Magnetic moments of TmEuNiAs2 (P63mc)

The starting structure is that of Tm2NiAs2 (P63mc), with the Tm on one of its sites replaced by Eu.

Method
VASP relaxed the atoms and the lattice in PBE+U, with PBE PAW potentials (Ni_pv, As, Eu, Tm_3), a 520 eV cutoff, Gaussian smearing of 0.1 eV, U = 6 eV on Eu f and 7×7×2 k-points along the computed cell's own vectors. The spins are collinear and spin–orbit coupling is left out, so no moment has an orbital part. An atom's moment is the part within a sphere round it, so the atoms' moments needn't add up to the cell's. In a test, a search of spin orders like the one below ended with antiparallel spins for three in four known antiferromagnets, and with parallel ones for seven in eight ferromagnets.

Computing times, on virtual CPUs of a shared Intel Xeon server
Method | k-points | Work | Runs | Total CPU time
PBE+U (VASP) | 7×7×2 | 1 cell of 10 atoms, relaxed | 7 | 34 h
A total includes any relaxation, mostly from another method's geometry, and further runs for band edges, spin states, other properties or references, whose cells and meshes can differ.

The 4f electrons of Tm are frozen in the core, as in Tm³⁺, so no computed moment includes theirs. By Hund's rules the free ion has 7 μB, from spin and orbit together, and a crystal's field can lower that. The PBE+U formation energy is against the pure elements, each relaxed by the same method, and has no fitted corrections. In a test on known compounds, such values lay typically 0.05 eV per atom from measured enthalpies, and over 0.18 in one case of ten. It doesn't show whether the crystal is stable against other compounds.

Results
Property | Method and value
Net spin moment of the 10-atom cell, without the 4f electrons of Tm | PBE+U gives 13.97 μB
Formation energy | PBE+U gives −1.077 eV/atom
Volume | PBE+U gives 22.12 Å³ per atom

In PBE+U the state given has parallel spins, and no gap or one of under 0.1 eV. Its spins started with sizes of 1.5 μB on Ni and 7 μB on Eu. The crystal was first relaxed from a start with the spin of Eu opposed to those of the 3d metals, and two other patterns of signs were then tried at that geometry. The first state is the one given. The nearest other had antiparallel spins that cancel, and lay within 1 meV per atom of Eu of it, above or below. So small a difference leaves the true order open. The relaxation kept the symmetry of the atoms and their starting spins. Any distortions of under 0.02 Å were then averaged out.

Structure
The crystal is hexagonal, P63mc (No. 186), with a = 4.239 Å, c = 14.211 Å. These and the sites are of the conventional cell, and the computed one has 10 atoms.

Element | Site | Position | Spin moment in PBE+U, without the 4f electrons of Tm (μB)
Ni | 2a | 0, 0, 0.2816 | −0.01
As | 2a | 0, 0, 0.4717 | −0.02
As | 2b | 1/3, 2/3, 0.2471 | −0.02
Eu | 2b | 2/3, 1/3, 0.1071 | 6.70
Tm | 2b | 2/3, 1/3, 0.3763 | −0.02